Relaxed structures: Al2CoCu

A uniaxial stress strained Al2CoCu along [110]. Positive strain is tensile. The atoms and the rest of the lattice relaxed, so that the only stress is the imposed one.

Al2CoCu (P4/mmm), relaxed in LDA (SIESTA):
{"group": "P4/mmm", "cell": {"a": 2.81, "c": 5.892}, "sites": [["Al", "2g", 0, 0, 0.2355], ["Co", "1c", 0.5, 0.5, 0], ["Cu", "1d", 0.5, 0.5, 0.5]]}

Al2CoCu (P4/mmm), +0.8% uniaxial strain along [110], relaxed in PBEsol (VASP):
{"group": "Cmmm", "cell": {"a": 4.025, "b": 4.05, "c": 5.932}, "sites": [["Al", "4k", 0, 0, 0.235], ["Co", "2b", 0, 0.5, 0], ["Cu", "2c", 0, 0.5, 0.5]]}

Al2CoCu (P4/mmm), +0.8% uniaxial strain along [110], relaxed in LDA (SIESTA):
{"group": "Cmmm", "cell": {"a": 3.981, "b": 4.006, "c": 5.85}, "sites": [["Al", "4k", 0, 0, 0.2358], ["Co", "2b", 0, 0.5, 0], ["Cu", "2c", 0, 0.5, 0.5]]}

Al2CoCu (P4/mmm), +1.6% uniaxial strain along [110], relaxed in PBEsol (VASP):
{"group": "Cmmm", "cell": {"a": 4.033, "b": 4.082, "c": 5.891}, "sites": [["Al", "4k", 0, 0, 0.2353], ["Co", "2b", 0, 0.5, 0], ["Cu", "2c", 0, 0.5, 0.5]]}

Al2CoCu (P4/mmm), +1.6% uniaxial strain along [110], relaxed in LDA (SIESTA):
{"group": "Cmmm", "cell": {"a": 3.991, "b": 4.038, "c": 5.801}, "sites": [["Al", "4k", 0, 0, 0.2362], ["Co", "2b", 0, 0.5, 0], ["Cu", "2c", 0, 0.5, 0.5]]}

Al2CoCu (P4/mmm), +2.4% uniaxial strain along [110], relaxed in PBEsol (VASP):
{"group": "Cmmm", "cell": {"a": 4.041, "b": 4.114, "c": 5.851}, "sites": [["Al", "4k", 0, 0, 0.2357], ["Co", "2b", 0, 0.5, 0], ["Cu", "2c", 0, 0.5, 0.5]]}

Al2CoCu (P4/mmm), +2.4% uniaxial strain along [110], relaxed in r2SCAN (VASP):
{"group": "Cmmm", "cell": {"a": 4.032, "b": 4.108, "c": 5.87}, "sites": [["Al", "4k", 0, 0, 0.2362], ["Co", "2b", 0, 0.5, 0], ["Cu", "2c", 0, 0.5, 0.5]]}

Al2CoCu (P4/mmm), +2.4% uniaxial strain along [110], relaxed in LDA (SIESTA):
{"group": "Cmmm", "cell": {"a": 3.996, "b": 4.07, "c": 5.771}, "sites": [["Al", "4k", 0, 0, 0.2364], ["Co", "2b", 0, 0.5, 0], ["Cu", "2c", 0, 0.5, 0.5]]}

Al2CoCu (P4/mmm), +2.4% uniaxial strain along [110], other dimensions held, relaxed in PBEsol (VASP):
{"group": "Cmmm", "cell": {"a": 4.018, "b": 4.114, "c": 5.975}, "sites": [["Al", "4k", 0, 0, 0.2343], ["Co", "2b", 0, 0.5, 0], ["Cu", "2c", 0, 0.5, 0.5]]}

Al2CoCu (P4/mmm), +2.4% uniaxial strain along [110], other dimensions held, relaxed in LDA (SIESTA):
{"group": "Cmmm", "cell": {"a": 3.974, "b": 4.07, "c": 5.893}, "sites": [["Al", "4k", 0, 0, 0.2352], ["Co", "2b", 0, 0.5, 0], ["Cu", "2c", 0, 0.5, 0.5]]}
